Computed properties of TaNb4P5 (Amm2)

TaNb4P5 was modelled from TaNb4N5 (Amm2; itself made from NbN by substitution) by replacing N by P.

Structure relaxed by r2SCAN in the program VASP. Relaxed separately: PBEsol (VASP) and the machine-learned potential PET-OMat-S.

Computing times, on virtual CPUs of a shared Intel Xeon server
Method | k-points | One run
r2SCAN (VASP) | 10×9×9 | 5.2 min on 8 CPUs
PBEsol (VASP) | 10×9×9 | 2.6 min on 6 CPUs
rSCAN (VASP) | 10×9×9 | 15 min on 4 CPUs
PET-OMat-S | n/a | under 1 s on 1 CPU
One run is the wall time to compute the 10-atom cell from scratch, at fixed geometry with those k-points, plus any analysis of its bands, orbitals and charges, which differs between methods.

The formation energy's elemental references include orthorhombic P. The density of states is a broadened average over interpolated bands, and can be 20% or more from the value at the Fermi level itself.

Formation energy (eV/atom): r2SCAN gives −1.078, PBEsol gives −1.077, PET-OMat-S gives −0.979
Volume per atom (Å³): r2SCAN gives 15.95, PBEsol gives 15.56, PET-OMat-S gives 16.16
Bulk modulus (GPa): PET-OMat-S gives 188
Density of states at E_F (states/eV per atom): r2SCAN gives 0.19, PBEsol gives 0.23

It has no band gap in r2SCAN, and the states at the Fermi level are mainly Nb d.

At 0 K, PET-OMat-S finds no imaginary vibration in a supercell of 40 atoms.

The crystal is orthorhombic (Amm2). Its primitive cell in fractional coordinates:
a, b, c = 3.321, 3.329, 14.525 Å; α, β, γ = 96.58°, 90°, 90°
P 0 0.9333 0.8666
P 0 0.3332 0.6665
P 0 0.7332 0.4665
P 0 0.1335 0.267
P 0 0.5334 0.0667
Nb 0.5 0.4667 0.9334
Nb 0.5 0.8666 0.7332
Nb 0.5 0.2665 0.533
Nb 0.5 0.0668 0.1335
Ta 0.5 0.6668 0.3337